Relaxed structures: Cr2N

In Cr2N, one Cr atom in 18 was replaced by Mn or Cu. All runs used one cell of 27 atoms, in which the atoms and the lattice relaxed.

Mn substituting for Cr in Cr2N (P-31m), 1 in 18, spin-polarized, relaxed in r2SCAN (doubtful):
27
Lattice="-4.8964 0 -4.5479 2.4564 4.1615 -4.5566 2.4564 -4.1615 -4.5566" pbc="T T T"
Cr -1.613 -2.778 -10.268
Cr 3.297 0 -10.269
Cr -1.613 2.778 -10.268
Cr 0.863 -1.406 -10.172
Cr -1.659 0 -10.171
Cr 0.863 1.406 -10.172
N -0.006 0 -9.08
Cr 1.605 0 -7.969
Cr -0.82 -1.403 -7.941
Cr -0.82 1.403 -7.941
N 0.042 -2.735 -6.801
N -2.442 -1.425 -6.824
N 2.435 -1.375 -6.846
N -2.442 1.425 -6.824
N 2.435 1.375 -6.846
N 0.042 2.735 -6.801
Cr -1.583 0 -5.748
Cr 0.845 -1.379 -5.625
Cr 0.845 1.379 -5.625
N 0.009 0 -4.552
Cr 1.596 -2.748 -3.505
Cr -0.827 -1.386 -3.462
Mn -3.195 0 -3.521
Cr -0.827 1.386 -3.462
Cr 1.596 2.748 -3.505
Cr 1.603 0 -3.352
N -0.013 0 -0.044

Mn substituting for Cr in Cr2N (P-31m), 1 in 18, spin-polarized, relaxed in PBEsol:
27
Lattice="-4.7152 0 -4.3666 2.3545 4.0796 -4.3633 2.3545 -4.0796 -4.3633" pbc="T T T"
N -0.001 0 -13.086
Cr -1.595 -2.751 -9.833
Cr 0.775 -1.346 -9.821
Cr -1.548 0 -9.827
Cr 3.166 0 -9.838
Cr 0.775 1.346 -9.821
Cr -1.595 2.751 -9.833
N 0 0 -8.74
Cr -0.767 -1.325 -7.617
Cr 1.532 0 -7.618
Cr -0.767 1.325 -7.617
N -0.01 -2.725 -6.556
N -0.01 2.725 -6.556
N -2.361 -1.362 -6.549
N 2.355 -1.361 -6.541
N -2.361 1.362 -6.549
N 2.355 1.361 -6.541
Cr 0.769 -1.338 -5.464
Cr -1.529 0 -5.488
Cr 0.769 1.338 -5.464
N -0.006 0 -4.363
Cr 1.582 -2.747 -3.263
Cr -0.773 -1.341 -3.262
Mn -3.178 0 -3.272
Cr 1.53 0 -3.258
Cr -0.773 1.341 -3.262
Cr 1.582 2.747 -3.263

Mn substituting for Cr in Cr2N (P-31m), 1 in 18, spin-polarized, relaxed in r2SCAN+rVV10 (doubtful):
27
Lattice="-4.8332 0 -4.519 2.4397 4.1592 -4.5439 2.4397 -4.1592 -4.5439" pbc="T T T"
Cr 3.307 0 -10.261
Cr -1.584 -2.776 -10.164
Cr 0.89 -1.408 -10.163
Cr 0.89 1.408 -10.163
Cr -1.584 2.776 -10.164
Cr -1.644 0 -10.146
N -0.01 0 -9.096
N 4.87 0 -9.093
Cr -0.824 -1.406 -7.933
Cr 1.588 0 -7.944
Cr -0.824 1.406 -7.933
N 0.054 -2.751 -6.789
N -2.432 -1.424 -6.777
N 2.448 -1.38 -6.791
N -2.432 1.424 -6.777
N 2.448 1.38 -6.791
N 0.054 2.751 -6.789
Cr -1.512 0 -5.744
Cr 0.861 -1.394 -5.6
Cr 0.861 1.394 -5.6
N 0.031 0 -4.516
Cr 1.559 -2.759 -3.487
Mn -3.148 0 -3.493
Cr 1.559 2.759 -3.487
Cr -0.794 -1.399 -3.45
Cr 1.645 0 -3.378
Cr -0.794 1.399 -3.45

Cu substituting for Cr in Cr2N (P-31m), 1 in 18, relaxed in r2SCAN:
27
Lattice="-4.7602 0 -4.446 2.3431 4.0886 -4.4054 2.3431 -4.0886 -4.4054" pbc="T T T"
Cr 3.122 0 -9.998
Cr -1.676 -2.755 -9.941
Cr 0.76 -1.387 -9.91
Cr -1.61 0 -9.908
Cr 0.76 1.387 -9.91
Cr -1.676 2.755 -9.941
N -0.012 0 -8.886
N 4.564 0 -8.841
Cr -0.801 -1.294 -7.693
Cr 1.488 0 -7.682
Cr -0.801 1.294 -7.693
N -0.025 -2.68 -6.605
N -2.419 -1.381 -6.639
N 2.35 -1.343 -6.578
N 2.35 1.343 -6.578
N -2.419 1.381 -6.639
N -0.025 2.68 -6.605
Cr -1.531 0 -5.593
Cr 0.737 -1.332 -5.505
Cr 0.737 1.332 -5.505
N -0.036 0 -4.392
Cu -3.087 0 -3.513
Cr 1.521 -2.696 -3.347
Cr -0.783 -1.398 -3.32
Cr 1.496 0 -3.259
Cr -0.783 1.398 -3.32
Cr 1.521 2.696 -3.347

Cu substituting for Cr in Cr2N (P-31m), 1 in 18, relaxed in PBEsol:
27
Lattice="-4.7441 0 -4.4167 2.3346 4.0708 -4.3757 2.3346 -4.0708 -4.3757" pbc="T T T"
Cr -1.669 -2.74 -9.881
Cr 0.754 -1.377 -9.854
Cr -1.598 0 -9.854
Cr 3.103 0 -9.915
Cr 0.754 1.377 -9.854
Cr -1.669 2.74 -9.881
N -0.014 0 -8.822
N 4.562 0 -8.778
Cr -0.801 -1.294 -7.643
Cr 1.488 0 -7.637
Cr -0.801 1.294 -7.643
N -0.026 -2.676 -6.563
N -2.41 -1.371 -6.594
N -2.41 1.371 -6.594
N -0.026 2.676 -6.563
N 2.338 -1.339 -6.538
N 2.338 1.339 -6.538
Cr -1.532 0 -5.551
Cr 0.737 -1.33 -5.471
Cr 0.737 1.33 -5.471
N -0.035 0 -4.366
Cu -3.091 0 -3.475
Cr 1.521 -2.691 -3.314
Cr -0.785 -1.384 -3.291
Cr -0.785 1.384 -3.291
Cr 1.521 2.691 -3.314
Cr 1.495 0 -3.239

Cu substituting for Cr in Cr2N (P-31m), 1 in 18, relaxed in r2SCAN+rVV10:
27
Lattice="-4.7486 0 -4.4374 2.3383 4.0796 -4.3978 2.3383 -4.0796 -4.3978" pbc="T T T"
Cr 3.115 0 -9.977
Cr -1.668 -2.746 -9.919
Cr 0.76 -1.384 -9.892
Cr -1.606 0 -9.889
Cr 0.76 1.384 -9.892
Cr -1.668 2.746 -9.919
N -0.011 0 -8.869
N 4.558 0 -8.824
Cr -0.799 -1.293 -7.682
Cr 1.489 0 -7.672
Cr -0.799 1.293 -7.682
N -0.024 -2.676 -6.595
N -2.413 -1.378 -6.626
N 2.346 -1.341 -6.566
N 2.346 1.341 -6.566
N -2.413 1.378 -6.626
N -0.024 2.676 -6.595
Cr -1.528 0 -5.581
Cr 0.737 -1.331 -5.495
Cr 0.737 1.331 -5.495
N -0.036 0 -4.384
Cu -3.08 0 -3.505
Cr 1.518 -2.69 -3.342
Cr -0.782 -1.396 -3.317
Cr 1.493 0 -3.255
Cr -0.782 1.396 -3.317
Cr 1.518 2.69 -3.342

Cu substituting for Cr in Cr2N (P-31m), 1 in 18, relaxed in HSE06:
27
Lattice="-4.7123 0 -4.4408 2.3059 4.0561 -4.3856 2.3059 -4.0561 -4.3856" pbc="T T T"
Cr 3.108 0 -10.037
Cr -1.682 -2.724 -9.89
Cr 0.719 -1.359 -9.886
Cr -1.589 0 -9.869
Cr 0.719 1.359 -9.886
Cr -1.682 2.724 -9.89
N -0.013 0 -8.853
N 4.449 0 -8.814
Cr -0.797 -1.269 -7.663
Cr -0.797 1.269 -7.663
Cr 1.449 0 -7.615
N -0.023 -2.637 -6.585
N -2.416 -1.383 -6.636
N -2.416 1.383 -6.636
N -0.023 2.637 -6.585
N 2.314 -1.321 -6.519
N 2.314 1.321 -6.519
Cr -1.504 0 -5.619
Cr 0.694 -1.311 -5.479
Cr 0.694 1.311 -5.479
N -0.057 0 -4.371
Cu -3.047 0 -3.521
Cr 1.485 -2.672 -3.338
Cr -0.748 -1.431 -3.319
Cr -0.748 1.431 -3.319
Cr 1.485 2.672 -3.338
Cr 1.419 0 -3.2
